Relaxed structures: HfS3

In HfS3, one Hf atom in 8 was replaced by Li, Pd or Re. All runs used one cell of 32 atoms, in which the atoms and the lattice relaxed.

Li substituting for Hf in HfS3 (P21/m), 1 in 8, spin-polarized, relaxed in r2SCAN+D3(BJ):
32
Lattice="-5.1244 7.1674 0.019 -5.1244 -7.1674 0.019 3.8802 0 8.9859" pbc="T T T"
S -3.497 -2.341 1.343
S -8.622 0.549 1.362
S -5.471 -2.47 1.486
S -0.347 0.678 1.467
S -3.478 0.954 1.526
S -3.478 4.422 1.526
S -5.512 0.929 1.585
S -5.512 4.447 1.585
Hf -4.466 -0.923 3.246
Hf 0.658 -0.869 3.227
Hf -4.473 2.688 3.258
Li -4.477 -4.48 3.485
S -1.873 -4.48 4.022
S -7.034 -0.895 4.048
S -1.909 -0.896 4.029
S -1.941 2.688 4.014
S -4.459 -2.645 5.022
S -4.463 0.899 5.04
S 0.665 0.853 5.003
S -4.463 4.477 5.04
Hf -1.928 -2.7 5.881
Hf -7.052 0.908 5.9
Hf -1.879 0.912 5.873
Hf -1.879 4.464 5.873
S -5.945 -0.906 7.398
S -0.821 -0.885 7.379
S -0.841 2.688 7.432
S -2.953 -4.48 7.451
S -0.875 -4.48 7.454
S -2.89 -0.897 7.495
S 2.234 -0.895 7.476
S -2.919 2.688 7.457

Li substituting for Hf in HfS3 (P21/m), 1 in 8, spin-polarized, relaxed in rVV10:
32
Lattice="-5.1586 7.2676 -0.3159 -5.1586 -7.2676 -0.3159 4.4945 0 9.3046" pbc="T T T"
S -8.166 0.778 0.92
S -5.019 -2.581 1.106
S -3.008 -2.595 1.236
S -5.063 0.92 1.224
S -5.063 4.531 1.224
S -2.983 0.917 1.348
S -2.983 4.534 1.348
S 0.14 0.764 1.422
Hf -4.12 -0.946 2.928
Hf -4.122 2.725 2.931
Hf -4.12 6.397 2.928
Li -4.138 -4.542 3.235
S -6.751 -0.909 3.614
S -1.567 -4.542 3.923
S -1.592 -0.908 3.93
S -1.618 2.725 3.915
S -4.232 -2.672 4.766
S -4.232 0.911 4.756
S -4.232 4.54 4.756
S 0.927 0.855 5.082
Hf -1.735 -6.343 5.79
Hf -1.735 -2.742 5.79
Hf -1.677 0.925 5.791
Hf -1.677 4.525 5.791
S -5.912 -0.891 7.127
S -2.866 -4.542 7.317
S -2.853 -0.886 7.318
S -2.836 2.725 7.309
S -0.757 -4.542 7.428
S -0.753 -0.926 7.443
S -0.727 2.725 7.435
S 2.306 -0.931 7.634

Pd substituting for Hf in HfS3 (P21/m), 1 in 8, relaxed in r2SCAN+D3(BJ):
32
Lattice="-5.0706 7.2249 -0.0288 -5.0706 -7.2249 -0.0288 3.9288 0 8.9835" pbc="T T T"
S -8.403 0.554 1.223
S -3.332 -2.36 1.252
S -5.399 0.849 1.484
S -3.324 0.98 1.522
S -3.324 4.439 1.522
S -5.399 4.569 1.484
S -5.22 -2.886 1.707
S -0.149 1.08 1.736
Hf -4.468 2.709 3.042
Hf -4.324 -0.889 3.06
Hf -4.324 6.307 3.06
Pd -4.763 -4.516 3.349
S -1.893 -4.516 3.943
S -6.888 -0.916 3.971
S -1.817 -0.89 4
S -1.91 2.709 4.074
S -4.358 0.929 4.913
S -4.358 4.49 4.913
S -4.383 -2.691 4.95
S 0.688 0.885 4.979
Hf -1.846 -2.745 5.812
Hf -6.917 0.939 5.783
Hf -1.837 0.874 5.902
Hf -1.837 4.545 5.902
S -2.859 -4.516 7.409
S -0.784 -4.516 7.364
S -2.886 -0.953 7.398
S -5.88 -0.865 7.363
S -0.809 -0.941 7.391
S 2.185 -0.853 7.427
S -0.788 2.709 7.4
S -2.864 2.709 7.451

Pd substituting for Hf in HfS3 (P21/m), 1 in 8, relaxed in rVV10:
32
Lattice="-5.1152 7.3308 -0.0482 -5.1152 -7.3308 -0.0482 3.9973 0 9.0679" pbc="T T T"
S -3.315 -2.346 1.2
S -8.43 0.514 1.152
S -5.426 0.87 1.457
S -3.314 1.007 1.507
S -3.314 4.491 1.507
S -5.426 4.628 1.457
S -5.215 -2.929 1.683
S -0.1 1.096 1.731
Hf -4.338 -0.894 3.048
Hf -4.489 2.749 3.038
Hf -4.338 6.392 3.048
Pd -4.755 -4.582 3.368
S -1.913 -4.582 3.966
S -6.933 -0.931 3.977
S -1.818 -0.902 4.025
S -1.915 2.749 4.106
S -4.391 0.944 4.933
S -4.391 4.554 4.933
S -4.409 -2.712 4.982
S 0.706 0.879 5.03
Hf -1.859 -6.38 5.865
Hf -1.859 -2.784 5.865
Hf -1.849 0.888 5.954
Hf -1.849 4.61 5.954
S -0.78 -4.582 7.43
S -5.921 -0.88 7.412
S -2.89 -4.582 7.481
S -2.916 -0.967 7.468
S -0.805 -0.953 7.46
S 2.199 -0.866 7.516
S -2.893 2.749 7.528
S -0.782 2.749 7.465

Re substituting for Hf in HfS3 (P21/m), 1 in 8, relaxed in r2SCAN+D3(BJ):
32
Lattice="-4.9841 7.0928 -0.0152 -4.9841 -7.0928 -0.0152 3.8387 0 8.9322" pbc="T T T"
S -5.355 0.826 1.474
S -3.265 0.827 1.459
S -8.277 1.041 1.545
S -5.355 4.494 1.474
S -3.265 4.492 1.459
S -5.325 -2.814 1.571
S -3.293 -2.814 1.56
S -0.341 1.041 1.586
Hf -4.306 2.66 2.957
Re -4.308 -4.433 3.143
Hf -4.306 -0.944 3.069
Hf 0.678 -0.829 3.085
S -1.914 -4.433 3.974
S -6.802 -0.888 3.971
S -1.818 -0.885 3.986
S -1.726 2.66 3.978
S -4.313 -2.714 4.903
S -4.311 0.936 4.856
S 0.671 0.941 4.918
S -4.311 4.384 4.856
Hf -1.823 -2.64 5.886
Hf -6.807 0.867 5.871
Hf -1.826 0.866 5.89
Hf -1.826 4.454 5.89
S -5.636 -0.889 7.332
S -0.652 -0.884 7.347
S -2.843 -4.433 7.438
S -0.762 -4.433 7.39
S -2.994 -0.894 7.352
S 1.99 -0.88 7.367
S -2.866 2.66 7.425
S -0.785 2.66 7.417

Re substituting for Hf in HfS3 (P21/m), 1 in 8, relaxed in rVV10:
32
Lattice="-5.0526 7.1814 -0.0365 -5.0526 -7.1814 -0.0365 3.9294 0 9.0172" pbc="T T T"
S -3.278 0.839 1.436
S -3.278 4.547 1.436
S -5.371 -2.845 1.539
S -3.306 -2.844 1.531
S -5.403 0.837 1.45
S -8.359 1.049 1.495
S -5.403 4.549 1.45
S -0.319 1.05 1.575
Hf -4.34 2.693 2.954
Re -4.343 -4.488 3.143
Hf -4.34 -0.957 3.066
Hf 0.712 -0.838 3.102
S -1.917 -4.488 3.997
S -6.875 -0.899 3.973
S -1.822 -0.897 4.009
S -1.733 2.693 4.002
S -4.355 -2.743 4.926
S -4.353 0.947 4.874
S -4.353 4.439 4.874
S 0.697 0.948 4.963
Hf -1.834 -6.304 5.937
Hf -1.834 -2.673 5.937
Hf -1.84 0.877 5.941
Hf -1.84 4.509 5.941
S -5.704 -0.9 7.383
S -3.03 -0.904 7.418
S -0.652 -0.895 7.419
S -2.882 -4.488 7.501
S -0.752 -4.488 7.451
S 2.022 -0.891 7.454
S -2.905 2.693 7.489
S -0.775 2.693 7.476
